Relaxed structures: SnPt3S4Se4

In SnPt3S4Se4, one S atom in 16 (site 1 of 2) was replaced by P, Cl or Te. All runs used one cell of 48 atoms, in which the atoms and the lattice relaxed.

SnPt3S4Se4 (P-3m1), relaxed in rVV10:
{"group": "P-3m1", "cell": {"a": 3.744, "c": 21.267}, "sites": [["Pt", "1a", 0, 0, 0], ["Pt", "2c", 0, 0, 0.2368], ["S", "2d", "1/3", "2/3", 0.0559], ["S", "2d", "1/3", "2/3", 0.2939], ["Se", "2d", "1/3", "2/3", 0.5784], ["Se", "2d", "1/3", "2/3", 0.8257], ["Sn", "1b", 0, 0, 0.5]]}

P substituting for S (site 1 of 2) in SnPt3S4Se4 (P-3m1), 1 in 16, relaxed in r2SCAN+D3(BJ):
{"group": "P3m1", "cell": {"a": 7.339, "c": 21.144}, "sites": [["P", "1a", 0, 0, 0.9416], ["Pt", "1c", "2/3", "1/3", 0.2329], ["Pt", "1c", "2/3", "1/3", 0.7704], ["Pt", "1c", "2/3", "1/3", 0.9962], ["Pt", "3d", 0.1661, 0.3322, 0.9959], ["Pt", "3d", 0.1666, 0.3332, 0.7695], ["Pt", "3d", 0.1667, 0.3333, 0.2323], ["S", "1a", 0, 0, 0.7129], ["S", "1b", "1/3", "2/3", 0.0573], ["S", "1b", "1/3", "2/3", 0.2887], ["S", "3d", 0.0018, 0.5009, 0.9423], ["S", "3d", 0.3297, 0.1649, 0.05], ["S", "3d", 0.3326, 0.1663, 0.2888], ["S", "3d", 0.5004, 0.0009, 0.7135], ["Se", "1a", 0, 0, 0.1711], ["Se", "1a", 0, 0, 0.4245], ["Se", "1b", "1/3", "2/3", 0.5781], ["Se", "1b", "1/3", "2/3", 0.8302], ["Se", "3d", 0.0001, 0.5, 0.4245], ["Se", "3d", 0.3299, 0.1649, 0.8311], ["Se", "3d", 0.3335, 0.1667, 0.578], ["Se", "3d", 0.5003, 0.0006, 0.1711], ["Sn", "1c", "2/3", "1/3", 0.5011], ["Sn", "3d", 0.1666, 0.3333, 0.5012]]}

P substituting for S (site 1 of 2) in SnPt3S4Se4 (P-3m1), 1 in 16, relaxed in rVV10:
{"group": "P3m1", "cell": {"a": 7.505, "c": 21.024}, "sites": [["P", "1a", 0, 0, 0.9424], ["Pt", "1c", "2/3", "1/3", 0.2359], ["Pt", "1c", "2/3", "1/3", 0.7658], ["Pt", "1c", "2/3", "1/3", 0.9983], ["Pt", "3d", 0.1658, 0.3317, 0.9981], ["Pt", "3d", 0.1666, 0.3332, 0.7652], ["Pt", "3d", 0.1667, 0.3334, 0.2354], ["S", "1a", 0, 0, 0.7076], ["S", "1b", "1/3", "2/3", 0.0608], ["S", "1b", "1/3", "2/3", 0.2929], ["S", "3d", 0.0022, 0.5011, 0.9431], ["S", "3d", 0.3296, 0.1648, 0.0533], ["S", "3d", 0.3328, 0.1664, 0.2929], ["S", "3d", 0.5002, 0.0005, 0.7081], ["Se", "1a", 0, 0, 0.1726], ["Se", "1a", 0, 0, 0.4213], ["Se", "1b", "1/3", "2/3", 0.5797], ["Se", "1b", "1/3", "2/3", 0.8278], ["Se", "3d", 0.0002, 0.5001, 0.4212], ["Se", "3d", 0.3307, 0.1653, 0.8284], ["Se", "3d", 0.3336, 0.1668, 0.5796], ["Se", "3d", 0.5001, 0.0001, 0.1726], ["Sn", "1c", "2/3", "1/3", 0.5003], ["Sn", "3d", 0.1666, 0.3332, 0.5004]]}

Cl substituting for S (site 1 of 2) in SnPt3S4Se4 (P-3m1), 1 in 16, relaxed in r2SCAN+D3(BJ):
{"group": "P3m1", "cell": {"a": 7.326, "c": 21.713}, "sites": [["Cl", "1a", 0, 0, 0.9437], ["Pt", "1c", "2/3", "1/3", 0.0028], ["Pt", "1c", "2/3", "1/3", 0.2353], ["Pt", "1c", "2/3", "1/3", 0.7611], ["Pt", "3d", 0.1666, 0.3332, 0.2362], ["Pt", "3d", 0.1668, 0.3336, 0.7621], ["Pt", "3d", 0.1726, 0.3453, 0.005], ["S", "1a", 0, 0, 0.7072], ["S", "1b", "1/3", "2/3", 0.0606], ["S", "1b", "1/3", "2/3", 0.2913], ["S", "3d", 0.0014, 0.5007, 0.7068], ["S", "3d", 0.0032, 0.5016, 0.9495], ["S", "3d", 0.3346, 0.1673, 0.0569], ["S", "3d", 0.3349, 0.1675, 0.2909], ["Se", "1a", 0, 0, 0.1761], ["Se", "1a", 0, 0, 0.4237], ["Se", "1b", "1/3", "2/3", 0.5735], ["Se", "1b", "1/3", "2/3", 0.8223], ["Se", "3d", 0.0017, 0.5009, 0.1759], ["Se", "3d", 0.3332, 0.1666, 0.5735], ["Se", "3d", 0.3355, 0.1678, 0.8219], ["Se", "3d", 0.5001, 0.0001, 0.4239], ["Sn", "1c", "2/3", "1/3", 0.4988], ["Sn", "3d", 0.1667, 0.3335, 0.4987]]}

Cl substituting for S (site 1 of 2) in SnPt3S4Se4 (P-3m1), 1 in 16, relaxed in rVV10:
{"group": "P3m1", "cell": {"a": 7.499, "c": 21.342}, "sites": [["Cl", "1a", 0, 0, 0.9396], ["Pt", "1c", "2/3", "1/3", 0.0018], ["Pt", "1c", "2/3", "1/3", 0.2365], ["Pt", "1c", "2/3", "1/3", 0.7605], ["Pt", "3d", 0.1666, 0.3331, 0.2374], ["Pt", "3d", 0.1668, 0.3337, 0.7619], ["Pt", "3d", 0.1723, 0.3446, 0.004], ["S", "1a", 0, 0, 0.7053], ["S", "1b", "1/3", "2/3", 0.0618], ["S", "1b", "1/3", "2/3", 0.2942], ["S", "3d", 0.0018, 0.5009, 0.7047], ["S", "3d", 0.0035, 0.5018, 0.947], ["S", "3d", 0.3337, 0.1668, 0.0575], ["S", "3d", 0.3348, 0.1674, 0.2937], ["Se", "1a", 0, 0, 0.175], ["Se", "1a", 0, 0, 0.4207], ["Se", "1b", "1/3", "2/3", 0.577], ["Se", "1b", "1/3", "2/3", 0.8241], ["Se", "3d", 0.0018, 0.5009, 0.175], ["Se", "3d", 0.333, 0.1665, 0.577], ["Se", "3d", 0.3364, 0.1682, 0.8235], ["Se", "3d", 0.5002, 0.0003, 0.4209], ["Sn", "1c", "2/3", "1/3", 0.4992], ["Sn", "3d", 0.1668, 0.3336, 0.499]]}

Te substituting for S (site 1 of 2) in SnPt3S4Se4 (P-3m1), 1 in 16, relaxed in r2SCAN+D3(BJ):
{"group": "P3m1", "cell": {"a": 7.342, "c": 21.833}, "sites": [["Pt", "1c", "2/3", "1/3", 0.0045], ["Pt", "1c", "2/3", "1/3", 0.2381], ["Pt", "1c", "2/3", "1/3", 0.7581], ["Pt", "3d", 0.1666, 0.3333, 0.2375], ["Pt", "3d", 0.1669, 0.3338, 0.7598], ["Pt", "3d", 0.17, 0.3399, 0.0053], ["S", "1a", 0, 0, 0.7051], ["S", "1b", "1/3", "2/3", 0.0653], ["S", "1b", "1/3", "2/3", 0.292], ["S", "3d", 0.0026, 0.5013, 0.7047], ["S", "3d", 0.0032, 0.5016, 0.9521], ["S", "3d", 0.3319, 0.166, 0.0573], ["S", "3d", 0.3325, 0.1662, 0.2923], ["Se", "1a", 0, 0, 0.178], ["Se", "1a", 0, 0, 0.4245], ["Se", "1b", "1/3", "2/3", 0.573], ["Se", "1b", "1/3", "2/3", 0.8199], ["Se", "3d", 0.3334, 0.1667, 0.5731], ["Se", "3d", 0.3367, 0.1684, 0.8186], ["Se", "3d", 0.5, 0.0001, 0.4244], ["Se", "3d", 0.5005, 0.001, 0.1783], ["Sn", "1c", "2/3", "1/3", 0.4987], ["Sn", "3d", 0.1667, 0.3334, 0.4987], ["Te", "1a", 0, 0, 0.9366]]}

Te substituting for S (site 1 of 2) in SnPt3S4Se4 (P-3m1), 1 in 16, relaxed in rVV10:
{"group": "P3m1", "cell": {"a": 7.515, "c": 21.478}, "sites": [["Pt", "1c", "2/3", "1/3", 0.004], ["Pt", "1c", "2/3", "1/3", 0.2392], ["Pt", "1c", "2/3", "1/3", 0.7571], ["Pt", "3d", 0.1667, 0.3333, 0.2387], ["Pt", "3d", 0.167, 0.3339, 0.7589], ["Pt", "3d", 0.1701, 0.3402, 0.0051], ["S", "1a", 0, 0, 0.7025], ["S", "1b", "1/3", "2/3", 0.0671], ["S", "1b", "1/3", "2/3", 0.2949], ["S", "3d", 0.0026, 0.5013, 0.7021], ["S", "3d", 0.0038, 0.5019, 0.9501], ["S", "3d", 0.3319, 0.166, 0.0586], ["S", "3d", 0.3326, 0.1663, 0.2951], ["Se", "1a", 0, 0, 0.1772], ["Se", "1a", 0, 0, 0.4215], ["Se", "1b", "1/3", "2/3", 0.5762], ["Se", "1b", "1/3", "2/3", 0.8212], ["Se", "3d", 0, 0.5, 0.4213], ["Se", "3d", 0.3335, 0.1667, 0.5763], ["Se", "3d", 0.3368, 0.1684, 0.8197], ["Se", "3d", 0.5004, 0.0008, 0.1774], ["Sn", "1c", "2/3", "1/3", 0.4987], ["Sn", "3d", 0.1667, 0.3334, 0.4987], ["Te", "1a", 0, 0, 0.9344]]}
